Tetragonal HfSn3S8 from first principles

HfSn3S8 was modelled from HfZr3O8 (P-4m2; itself made from ZrO2 by substitution) by replacing Zr by Sn, then replacing O by S.

Method
VASP relaxed the cell in PBEsol, with PBE PAW potentials (S, Sn_d, Hf_pv), a 520 eV cutoff, Gaussian smearing of 0.1 eV.

Computing times, on virtual CPUs of a shared server
Method | k-points | One run
PBEsol (VASP) | 7×7×3 | 4 min on 1 CPU
One run is the wall time to compute the 12-atom cell from scratch, at fixed geometry with those k-points, plus any analysis of its bands, orbitals and charges, which differs between methods.

A machine-learned potential finds that this structure, once disturbed, distorts and gains at least 91 meV per atom. The formation energy's elemental references include the S8 molecule.

Structure
Tetragonal, P-4m2 (No. 115), with a = 4.256 Å, c = 14.452 Å
S 2g (0, 1/2, 0.1734), 2g (0, 1/2, 0.4183), 2g (1/2, 0, 0.3564), 2g (1/2, 0, 0.0904)
Sn 1a (0, 0, 0), 2f (1/2, 1/2, 0.2644)
Hf 1d (0, 0, 1/2)

Hf has 8 S at 2.43 to 2.97 Å; Sn has 8 S at 2.50 to 3.29 Å.

Properties
Formation energy (eV/atom): PBEsol gives −0.516
Volume per atom (Å³): PBEsol gives 21.81

It has no band gap in PBEsol. The machine-learned potential MACE-MPA-0 has no result, as its cell changes shape by over a third as it relaxes.